Relaxed structures: Ru2Co7Cu7

The amount of Ir in Ru2Co7Cu7 was varied, by putting it in place of one Co atom (site 5 of 7) in cells of 48 and 16 atoms. In each cell the atoms and the lattice relaxed.

Ru2Co7Cu7 (P3m1), spin-polarized, relaxed in PBEsol:
{"group": "P3m1", "cell": {"a": 2.532, "c": 32.673}, "sites": [["Co", "1a", 0, 0, 0.2211], ["Co", "1a", 0, 0, 0.3469], ["Co", "1a", 0, 0, 0.9695], ["Co", "1c", "2/3", "1/3", 0.0276], ["Co", "1c", "2/3", "1/3", 0.4046], ["Co", "1c", "2/3", "1/3", 0.5302], ["Co", "1c", "2/3", "1/3", 0.781], ["Cu", "1a", 0, 0, 0.4677], ["Cu", "1a", 0, 0, 0.5924], ["Cu", "1a", 0, 0, 0.7187], ["Cu", "1a", 0, 0, 0.8434], ["Cu", "1c", "2/3", "1/3", 0.2838], ["Cu", "1c", "2/3", "1/3", 0.6556], ["Cu", "1c", "2/3", "1/3", 0.9067], ["Ru", "1a", 0, 0, 0.092], ["Ru", "1c", "2/3", "1/3", 0.1587]]}

Ir substituting for Co (site 5 of 7) in Ru2Co7Cu7 (P3m1), 4.76% Ir, spin-polarized, relaxed in PBEsol:
{"group": "P31m", "cell": {"a": 4.392, "c": 32.762}, "sites": [["Co", "1a", 0, 0, 0.0277], ["Co", "1a", 0, 0, 0.4031], ["Co", "1a", 0, 0, 0.7821], ["Co", "2b", "1/3", "2/3", 0.0277], ["Co", "2b", "1/3", "2/3", 0.403], ["Co", "2b", "1/3", "2/3", 0.53], ["Co", "2b", "1/3", "2/3", 0.7821], ["Co", "3c", 0, 0.3332, 0.3457], ["Co", "3c", 0, 0.3333, 0.2204], ["Co", "3c", 0, "1/3", 0.9697], ["Cu", "1a", 0, 0, 0.2829], ["Cu", "1a", 0, 0, 0.6569], ["Cu", "1a", 0, 0, 0.9072], ["Cu", "2b", "1/3", "2/3", 0.2828], ["Cu", "2b", "1/3", "2/3", 0.6571], ["Cu", "2b", "1/3", "2/3", 0.9072], ["Cu", "3c", 0, 0.3332, 0.72], ["Cu", "3c", 0, 0.3334, 0.8442], ["Cu", "3c", 0, 0.3357, 0.4658], ["Cu", "3c", 0, 0.3358, 0.5942], ["Ir", "1a", 0, 0, 0.5301], ["Ru", "1a", 0, 0, 0.1583], ["Ru", "2b", "1/3", "2/3", 0.1583], ["Ru", "3c", 0, 0.3334, 0.0918]]}

Ir substituting for Co (site 5 of 7) in Ru2Co7Cu7 (P3m1), 4.76% Ir, spin-polarized, relaxed in r2SCAN:
{"group": "P31m", "cell": {"a": 4.421, "c": 33.174}, "sites": [["Co", "1a", 0, 0, 0.027], ["Co", "1a", 0, 0, 0.4033], ["Co", "1a", 0, 0, 0.7819], ["Co", "2b", "1/3", "2/3", 0.027], ["Co", "2b", "1/3", "2/3", 0.4033], ["Co", "2b", "1/3", "2/3", 0.5308], ["Co", "2b", "1/3", "2/3", 0.7818], ["Co", "3c", 0, 0.3332, 0.3458], ["Co", "3c", 0, 0.3333, 0.2203], ["Co", "3c", 0, 0.3335, 0.9695], ["Cu", "1a", 0, 0, 0.2829], ["Cu", "1a", 0, 0, 0.6571], ["Cu", "1a", 0, 0, 0.907], ["Cu", "2b", "1/3", "2/3", 0.2828], ["Cu", "2b", "1/3", "2/3", 0.6571], ["Cu", "2b", "1/3", "2/3", 0.9069], ["Cu", "3c", 0, 0.3329, 0.7194], ["Cu", "3c", 0, 0.3335, 0.8445], ["Cu", "3c", 0, 0.3337, 0.4661], ["Cu", "3c", 0, 0.3341, 0.5951], ["Ir", "1a", 0, 0, 0.5307], ["Ru", "1a", 0, 0, 0.1573], ["Ru", "2b", "1/3", "2/3", 0.1575], ["Ru", "3c", 0, 0.3335, 0.092]]}

Ir substituting for Co (site 5 of 7) in Ru2Co7Cu7 (P3m1), 14.3% Ir, spin-polarized, relaxed in PBEsol:
16
Lattice="2.5613 0 0 -1.2807 2.2182 0 0 0 32.773" pbc="T T T"
Co 1.281 0.739 0.909
Ru 0 0 3
Ru 1.281 0.739 5.152
Co 0 0 7.176
Cu 1.281 0.739 9.211
Co 0 0 11.258
Co 1.281 0.739 13.125
Cu 0 0 15.165
Ir 1.281 0.739 17.373
Cu 0 0 19.577
Cu 1.281 0.739 21.616
Cu 0 0 23.668
Co 1.281 0.739 25.687
Cu 0 0 27.707
Cu 1.281 0.739 29.762
Co 0 0 31.797

Ir substituting for Co (site 5 of 7) in Ru2Co7Cu7 (P3m1), 14.3% Ir, spin-polarized, relaxed in r2SCAN:
16
Lattice="2.5751 0 0 -1.2875 2.2301 0 0 0 33.1236" pbc="T T T"
Co 1.288 0.743 0.894
Ru 0 0 3.039
Ru 1.288 0.743 5.191
Co 0 0 7.265
Cu 1.288 0.743 9.328
Co 0 0 11.406
Co 1.288 0.743 13.3
Cu 0 0 15.364
Ir 1.288 0.743 17.577
Cu 0 0 19.79
Cu 1.288 0.743 21.83
Cu 0 0 23.882
Co 1.288 0.743 25.941
Cu 0 0 28.003
Cu 1.288 0.743 30.059
Co 0 0 32.122
